Relaxed structures: SrYAgSSe2

Films of SrYAgSSe2 with (110) faces were cut to different thicknesses. Each has the bulk's composition, and bare surfaces. Indices refer to the conventional cell of the ordered crystal (Cmcm). The in-plane lattice was held at the bulk's, and all atoms relaxed.

SrYAgSSe2 (Cmcm), relaxed in HSE06:
{"group": "Cmcm", "cell": {"a": 4.159, "b": 13.636, "c": 10.409}, "sites": [["Ag", "4c", 0, 0.475, 0.75], ["S", "4c", 0, 0.0825, 0.75], ["Se", "8f", 0, 0.3574, 0.5533], ["Sr", "4c", 0, 0.2577, 0.25], ["Y", "4a", 0, 0, 0]]}

SrYAgSSe2 (Cmcm), relaxed in r2SCAN+rVV10:
{"group": "Cmcm", "cell": {"a": 4.139, "b": 13.554, "c": 10.347}, "sites": [["Ag", "4c", 0, 0.475, 0.75], ["S", "4c", 0, 0.083, 0.75], ["Se", "8f", 0, 0.3561, 0.5534], ["Sr", "4c", 0, 0.2569, 0.25], ["Y", "4a", 0, 0, 0]]}

The (110) surface of SrYAgSSe2 (Cmcm), 3.9 Å film, relaxed in HSE06:
12
Lattice="10.4088 0 0 0 7.1284 0 0 0 16.7212" pbc="T T F"
Ag 7.807 6.953 6.455
Se 5.485 5.968 6.967
Se 10.128 5.968 6.967
Sr 2.602 5.05 8.053
S 7.807 1.71 8.257
Y 0 1.215 8.361
Y 5.204 1.215 8.361
S 2.602 0.72 8.464
Sr 7.807 4.508 8.668
Se 0.281 3.59 9.754
Se 4.924 3.59 9.754
Ag 2.602 2.606 10.266

The (110) surface of SrYAgSSe2 (Cmcm), 3.9 Å film, relaxed in PBEsol:
12
Lattice="10.2624 0 0 0 7.0167 0 0 0 16.7212" pbc="T T F"
Ag 7.697 6.91 6.703
Se 5.429 5.83 6.974
Se 9.965 5.83 6.974
Sr 2.566 4.961 7.979
S 2.566 0.736 8.243
Y 0 1.196 8.361
Y 5.131 1.196 8.361
S 7.697 1.655 8.478
Sr 7.697 4.447 8.742
Se 0.297 3.579 9.747
Se 4.834 3.579 9.747
Ag 2.566 2.498 10.018

The (110) surface of SrYAgSSe2 (Cmcm), 3.9 Å film, relaxed in r2SCAN:
12
Lattice="10.4096 0 0 0 7.1352 0 0 0 16.7212" pbc="T T F"
Ag 7.807 6.917 6.516
Se 5.469 5.972 6.949
Se 10.145 5.972 6.949
Sr 2.602 5.054 8.037
S 7.807 1.726 8.217
Y 0 1.216 8.361
Y 5.205 1.216 8.361
S 2.602 0.706 8.504
Sr 7.807 4.513 8.684
Se 0.264 3.595 9.772
Se 4.94 3.595 9.772
Ag 2.602 2.651 10.205

The (110) surface of SrYAgSSe2 (Cmcm), 3.9 Å film, relaxed in r2SCAN+rVV10:
12
Lattice="10.3475 0 0 0 7.0861 0 0 0 16.7212" pbc="T T F"
Ag 7.761 6.865 6.502
Se 5.428 5.92 6.937
Se 10.093 5.92 6.937
Sr 2.587 5.002 8.028
S 7.761 1.725 8.188
Y 0 1.208 8.361
Y 5.174 1.208 8.361
S 2.587 0.69 8.534
Sr 7.761 4.499 8.693
Se 0.254 3.582 9.784
Se 4.919 3.582 9.784
Ag 2.587 2.637 10.219

The (110) surface of SrYAgSSe2 (Cmcm), 7.8 Å film, relaxed in HSE06:
24
Lattice="10.4088 0 0 0 7.1284 0 0 0 20.6395" pbc="T T F"
Ag 7.807 6.885 6.45
Se 5.478 5.93 6.827
Se 10.136 5.93 6.827
Sr 2.602 4.983 7.531
S 7.807 1.94 7.908
Y 5.266 0.951 8.508
Y 10.348 0.951 8.508
S 2.602 0.359 8.743
Sr 7.807 4.629 8.963
Se 0.491 3.664 9.55
Se 4.714 3.664 9.55
Ag 7.807 1.285 10.334
Ag 2.602 2.36 10.305
Se 5.695 7.109 11.09
Se 9.918 7.109 11.09
Sr 2.602 6.144 11.676
S 7.807 3.286 11.897
Y 0.061 2.694 12.132
Y 5.143 2.694 12.132
S 2.602 1.704 12.732
Sr 7.807 5.79 13.109
Se 0.273 4.843 13.813
Se 4.931 4.843 13.813
Ag 2.602 3.888 14.19

The (110) surface of SrYAgSSe2 (Cmcm), 7.8 Å film, relaxed in PBEsol:
24
Lattice="10.2624 0 0 0 7.0167 0 0 0 20.6395" pbc="T T F"
Ag 7.697 6.878 6.72
Se 5.44 5.792 6.921
Se 9.954 5.792 6.921
Sr 2.566 4.899 7.546
S 7.697 2.059 7.913
Y 5.207 0.989 8.498
Y 10.187 0.989 8.498
S 2.566 0.418 8.644
Sr 7.697 4.669 9.145
Se 0.539 3.671 9.631
Se 4.592 3.671 9.631
Ag 7.697 1.356 10.295
Ag 2.566 2.232 10.345
Se 5.671 6.933 11.009
Se 9.723 6.933 11.009
Sr 2.566 5.935 11.494
S 7.697 3.169 11.995
Y 0.076 2.599 12.141
Y 5.056 2.599 12.141
S 2.566 1.529 12.727
Sr 7.697 5.706 13.094
Se 0.308 4.812 13.718
Se 4.823 4.812 13.718
Ag 2.566 3.727 13.92

The (110) surface of SrYAgSSe2 (Cmcm), 7.8 Å film, relaxed in r2SCAN:
24
Lattice="10.4096 0 0 0 7.1352 0 0 0 20.6395" pbc="T T F"
Ag 7.807 6.91 6.568
Se 5.481 5.94 6.832
Se 10.134 5.94 6.832
Sr 2.602 4.991 7.53
S 7.807 2.01 7.882
Y 5.27 0.98 8.488
Y 10.345 0.98 8.488
S 2.602 0.394 8.705
Sr 7.807 4.68 9.027
Se 0.517 3.688 9.59
Se 4.688 3.688 9.59
Ag 7.807 1.32 10.292
Ag 2.602 2.328 10.347
Se 5.722 7.096 11.05
Se 9.892 7.096 11.05
Sr 2.602 6.103 11.613
S 7.807 3.254 11.934
Y 0.065 2.669 12.152
Y 5.14 2.669 12.152
S 2.602 1.639 12.757
Sr 7.807 5.793 13.11
Se 0.276 4.843 13.807
Se 4.929 4.843 13.807
Ag 2.602 3.873 14.072

The (110) surface of SrYAgSSe2 (Cmcm), 7.8 Å film, relaxed in r2SCAN+rVV10:
24
Lattice="10.3475 0 0 0 7.0861 0 0 0 20.6395" pbc="T T F"
Ag 7.761 6.907 6.605
Se 5.463 5.877 6.866
Se 10.058 5.877 6.866
Sr 2.587 4.943 7.536
S 7.761 2.058 7.869
Y 5.242 0.999 8.471
Y 10.279 0.999 8.471
S 2.587 0.422 8.657
Sr 7.761 4.704 9.084
Se 0.528 3.685 9.631
Se 4.645 3.685 9.631
Ag 7.761 1.348 10.268
Ag 2.587 2.275 10.371
Se 5.702 7.024 11.008
Se 9.819 7.024 11.008
Sr 2.587 6.005 11.555
S 7.761 3.201 11.982
Y 0.068 2.624 12.169
Y 5.106 2.624 12.169
S 2.587 1.566 12.771
Sr 7.761 5.767 13.103
Se 0.29 4.832 13.774
Se 4.884 4.832 13.774
Ag 2.587 3.803 14.035

The (110) surface of SrYAgSSe2 (Cmcm), 11.8 Å film, relaxed in HSE06:
36
Lattice="10.4088 0 0 0 7.1284 0 0 0 24.5578" pbc="T T F"
Ag 7.807 6.936 6.457
Se 5.494 5.928 6.835
Se 10.12 5.928 6.835
Sr 2.602 4.943 7.481
S 7.807 2.012 7.895
Y 5.274 1.002 8.453
Y 10.339 1.002 8.453
S 2.602 0.376 8.603
Sr 7.807 4.73 9.003
Se 0.53 3.641 9.651
Se 4.674 3.641 9.651
Ag 2.602 2.239 10.329
Ag 7.807 1.407 10.358
Se 5.751 7.039 10.948
Se 9.862 7.039 10.948
Sr 2.602 5.906 11.294
S 7.807 3.466 11.857
Y 0 2.43 12.279
Y 5.204 2.43 12.279
S 2.602 1.393 12.701
Sr 7.807 6.082 13.264
Se 0.547 4.949 13.61
Se 4.657 4.949 13.61
Ag 7.807 2.62 14.228
Ag 2.602 3.453 14.2
Se 5.735 1.219 14.906
Se 9.879 1.219 14.906
Sr 2.602 0.13 15.555
S 7.807 4.483 15.955
Y 0.07 3.857 16.105
Y 5.135 3.857 16.105
S 2.602 2.847 16.663
Sr 7.807 7.045 17.077
Se 0.289 6.06 17.722
Se 4.915 6.06 17.722
Ag 2.602 5.052 18.101

The (110) surface of SrYAgSSe2 (Cmcm), 11.8 Å film, relaxed in PBEsol:
36
Lattice="10.2624 0 0 0 7.0167 0 0 0 24.5578" pbc="T T F"
Ag 7.697 6.903 6.719
Se 5.439 5.807 6.928
Se 9.955 5.807 6.928
Sr 2.566 4.86 7.529
S 7.697 2.067 7.957
Y 5.206 1.014 8.498
Y 10.188 1.014 8.498
S 2.566 0.397 8.617
Sr 7.697 4.726 9.136
Se 0.546 3.638 9.699
Se 4.586 3.638 9.699
Ag 7.697 1.423 10.385
Ag 2.566 2.185 10.361
Se 5.694 6.901 10.959
Se 9.699 6.901 10.959
Sr 2.566 5.781 11.268
S 7.697 3.441 11.871
Y 0 2.392 12.279
Y 5.131 2.392 12.279
S 2.566 1.342 12.687
Sr 7.697 6.019 13.29
Se 0.563 4.899 13.599
Se 4.568 4.899 13.599
Ag 7.697 2.599 14.197
Ag 2.566 3.361 14.173
Se 5.677 1.146 14.859
Se 9.717 1.146 14.859
Sr 2.566 0.057 15.422
S 7.697 4.386 15.94
Y 0.075 3.769 16.06
Y 5.056 3.769 16.06
S 2.566 2.717 16.601
Sr 7.697 6.941 17.029
Se 0.308 5.993 17.63
Se 4.823 5.993 17.63
Ag 2.566 4.897 17.839

The (110) surface of SrYAgSSe2 (Cmcm), 11.8 Å film, relaxed in r2SCAN:
36
Lattice="10.4096 0 0 0 7.1352 0 0 0 24.5578" pbc="T T F"
Ag 7.807 6.959 6.556
Se 5.492 5.947 6.826
Se 10.122 5.947 6.826
Sr 2.602 4.956 7.473
S 7.807 2.055 7.885
Y 5.274 1.021 8.443
Y 10.34 1.021 8.443
S 2.602 0.392 8.605
Sr 7.807 4.765 9.035
Se 0.544 3.661 9.657
Se 4.661 3.661 9.657
Ag 7.807 1.433 10.344
Ag 2.602 2.244 10.349
Se 5.766 7.049 10.936
Se 9.849 7.049 10.936
Sr 2.602 5.897 11.284
S 7.807 3.482 11.855
Y 0 2.432 12.279
Y 5.205 2.432 12.279
S 2.602 1.382 12.702
Sr 7.807 6.102 13.274
Se 0.561 4.95 13.622
Se 4.644 4.95 13.622
Ag 7.807 2.621 14.209
Ag 2.602 3.431 14.214
Se 5.749 1.203 14.901
Se 9.866 1.203 14.901
Sr 2.602 0.1 15.523
S 7.807 4.472 15.953
Y 0.07 3.843 16.114
Y 5.135 3.843 16.114
S 2.602 2.809 16.672
Sr 7.807 7.044 17.085
Se 0.287 6.052 17.731
Se 4.918 6.052 17.731
Ag 2.602 5.041 18.002

The (110) surface of SrYAgSSe2 (Cmcm), 11.8 Å film, relaxed in r2SCAN+rVV10:
36
Lattice="10.3475 0 0 0 7.0861 0 0 0 24.5578" pbc="T T F"
Ag 7.761 6.938 6.59
Se 5.467 5.889 6.855
Se 10.054 5.889 6.855
Sr 2.587 4.907 7.485
S 7.761 2.073 7.895
Y 5.244 1.026 8.449
Y 10.277 1.026 8.449
S 2.587 0.4 8.602
Sr 7.761 4.768 9.074
Se 0.542 3.655 9.675
Se 4.632 3.655 9.675
Ag 7.761 1.435 10.349
Ag 2.587 2.223 10.362
Se 5.734 6.99 10.935
Se 9.787 6.99 10.935
Sr 2.587 5.841 11.274
S 7.761 3.475 11.856
Y 0 2.415 12.279
Y 5.174 2.415 12.279
S 2.587 1.356 12.701
Sr 7.761 6.076 13.283
Se 0.56 4.927 13.623
Se 4.614 4.927 13.623
Ag 7.761 2.608 14.196
Ag 2.587 3.395 14.209
Se 5.716 1.176 14.883
Se 9.805 1.176 14.883
Sr 2.587 0.063 15.484
S 7.761 4.431 15.956
Y 0.07 3.805 16.109
Y 5.103 3.805 16.109
S 2.587 2.757 16.663
Sr 7.761 7.01 17.073
Se 0.293 6.028 17.703
Se 4.881 6.028 17.703
Ag 2.587 4.979 17.968
